Relaxed structures: NaTaN2

In NaTaN2, every Na atom was replaced by Li, K or Cs. Each began in the structure of NaTaN2, and the atoms and the lattice relaxed within its symmetry.

NaTaN2 (I-42d), relaxed in LAK (VASP):
{"group": "I-42d", "cell": {"a": 5.333, "c": 8.912}, "sites": [["N", "8d", 0.1659, 0.75, 0.625], ["Na", "4a", 0, 0, 0], ["Ta", "4b", 0, 0, 0.5]]}

NaTaN2 (I-42d), relaxed in MS-B86bl (VASP):
{"group": "I-42d", "cell": {"a": 5.395, "c": 8.804}, "sites": [["N", "8d", 0.1602, 0.75, 0.625], ["Na", "4a", 0, 0, 0], ["Ta", "4b", 0, 0, 0.5]]}

LiTaN2 (I-42d), relaxed in PBEsol (VASP):
{"group": "I-42d", "cell": {"a": 4.778, "c": 9.1}, "sites": [["Li", "4a", 0, 0, 0], ["N", "8d", 0.2139, 0.75, 0.625], ["Ta", "4b", 0, 0, 0.5]]}

LiTaN2 (I-42d), relaxed in LAK (VASP):
{"group": "I-42d", "cell": {"a": 4.833, "c": 9.196}, "sites": [["Li", "4a", 0, 0, 0], ["N", "8d", 0.2098, 0.75, 0.625], ["Ta", "4b", 0, 0, 0.5]]}

LiTaN2 (I-42d), relaxed in MS-B86bl (VASP):
{"group": "I-42d", "cell": {"a": 4.851, "c": 9.095}, "sites": [["Li", "4a", 0, 0, 0], ["N", "8d", 0.2086, 0.75, 0.625], ["Ta", "4b", 0, 0, 0.5]]}

KTaN2 (I-42d), relaxed in PBEsol (VASP):
{"group": "I-42d", "cell": {"a": 5.8, "c": 8.653}, "sites": [["K", "4a", 0, 0, 0], ["N", "8d", 0.1181, 0.75, 0.625], ["Ta", "4b", 0, 0, 0.5]]}

KTaN2 (I-42d), relaxed in LAK (VASP):
{"group": "I-42d", "cell": {"a": 5.855, "c": 8.715}, "sites": [["K", "4a", 0, 0, 0], ["N", "8d", 0.1154, 0.75, 0.625], ["Ta", "4b", 0, 0, 0.5]]}

KTaN2 (I-42d), relaxed in MS-B86bl (VASP):
{"group": "I-42d", "cell": {"a": 5.909, "c": 8.75}, "sites": [["K", "4a", 0, 0, 0], ["N", "8d", 0.1056, 0.75, 0.625], ["Ta", "4b", 0, 0, 0.5]]}

CsTaN2 (I-42d), relaxed in r2SCAN (VASP):
{"group": "I-42d", "cell": {"a": 6.222, "c": 8.849}, "sites": [["Cs", "4a", 0, 0, 0], ["N", "8d", 0.0493, 0.75, 0.625], ["Ta", "4b", 0, 0, 0.5]]}

CsTaN2 (I-42d), relaxed in PBEsol (VASP):
{"group": "I-42d", "cell": {"a": 6.161, "c": 8.794}, "sites": [["Cs", "4a", 0, 0, 0], ["N", "8d", 0.0621, 0.75, 0.625], ["Ta", "4b", 0, 0, 0.5]]}

CsTaN2 (I-42d), relaxed in LAK (VASP):
{"group": "I-42d", "cell": {"a": 6.263, "c": 8.903}, "sites": [["Cs", "4a", 0, 0, 0], ["N", "8d", 0.0464, 0.75, 0.625], ["Ta", "4b", 0, 0, 0.5]]}

CsTaN2 (I-42d), relaxed in MS-B86bl (VASP):
{"group": "I-42d", "cell": {"a": 6.291, "c": 8.927}, "sites": [["Cs", "4a", 0, 0, 0], ["N", "8d", 0.0312, 0.75, 0.625], ["Ta", "4b", 0, 0, 0.5]]}
